Relaxed structures: BAs

In BAs, a fraction x of the As atoms was replaced by Sb. Every composition used one cell of 12 atoms with 6 of these sites, and the atoms and the lattice relaxed.

B3SbAs2 (Imm2), relaxed in PBEsol (VASP):
{"group": "Imm2", "cell": {"a": 3.483, "b": 10.454, "c": 4.936}, "sites": [["As", "4d", 0, 0.1687, 0.9985], ["B", "2a", 0, 0, 0.7801], ["B", "4d", 0, 0.3233, 0.7357], ["Sb", "2b", 0, 0.5, 0.0014]]}

B3Sb2As (Imm2), relaxed in PBEsol (VASP):
{"group": "Imm2", "cell": {"a": 3.591, "b": 10.78, "c": 5.088}, "sites": [["As", "2a", 0, 0, 0.0027], ["B", "2b", 0, 0.5, 0.2771], ["B", "4d", 0, 0.157, 0.2357], ["Sb", "4d", 0, 0.3351, 0.9994]]}

B3Sb2As (Imm2), relaxed in LDA (Quantum ESPRESSO):
{"group": "Imm2", "cell": {"a": 3.563, "b": 10.695, "c": 5.048}, "sites": [["As", "2a", 0, 0, 0.9973], ["B", "2b", 0, 0.5, 0.7238], ["B", "4d", 0, 0.1573, 0.7638], ["Sb", "4d", 0, 0.3351, 0.0006]]}
